Computed properties of Cd2HfAlPd4 (P4/nmm)

Cd2HfAlPd4 was derived from MgHfPd2 (Fm-3m) by replacing Mg by Cd, then making a 2 + 2 superlattice of Hf and Al (001) planes.

Method
We optimised the atoms and lattice with plane-wave r2SCAN in our DFT code, keeping the symmetry. For comparison we relaxed it with the hybrid HSE06 (our DFT code) and the machine-learned potential PET-MAD-S 1.6.

Computing times, on virtual CPUs of a shared AMD EPYC server
Method | k-points | One run
r2SCAN (our DFT code) | 7×7×3 | 83 s on 1 CPU
r2SCAN (VASP) | 7×7×3 | not given
MS-B86bl (VASP) | 7×7×3 | not given
HSE06 (our DFT code) | 7×7×3 | 81 s on 12 CPUs
PET-MAD-S 1.6 | n/a | under 1 s on 1 CPU
One run is the wall time to compute the 16-atom cell from scratch, at fixed geometry with those k-points, plus any analysis of its bands, orbitals and charges, which differs between methods.

HSE06 tends to make a metal's bands too wide and its moments too large, so a GGA is often nearer to measurement. The density of states is a broadened average over interpolated bands, and can be 20% or more from the value at the Fermi level itself.

Structure
The crystal is tetragonal (P4/nmm). Its primitive cell in extended XYZ format, in Å:
16
Lattice="0 -4.4845 0 -4.4845 0 0 0 0 -13.0929" pbc="T T T"
Cd 0 0 -12.99
Cd 0 0 -6.634
Cd -2.242 -2.242 -3.186
Cd -2.242 -2.242 -9.923
Pd -2.242 0 -11.456
Pd -2.242 0 -4.91
Pd 0 -2.242 -1.473
Pd 0 -2.242 -8.347
Pd 0 -2.242 -11.456
Pd 0 -2.242 -4.91
Pd -2.242 0 -1.473
Pd -2.242 0 -8.347
Al -2.242 -2.242 -13.057
Al 0 0 -9.855
Hf -2.242 -2.242 -6.614
Hf 0 0 -3.206

Properties
Property | r2SCAN | HSE06 | PET-MAD-S 1.6
Formation energy (eV/atom) | −0.616 | −0.736 | −0.618
Volume per atom (Å³) | 16.46 | 16.56 | 16.52
Bulk modulus (GPa) | n/a | n/a | 133
Density of states within 0.4 eV of E_F (states/eV per atom) | 0.44 | 0.37 | n/a

It has no band gap in r2SCAN. It has none in HSE06 either.

Stability
At 0 K, PBEsol in our DFT code finds no imaginary vibration at the zone centre.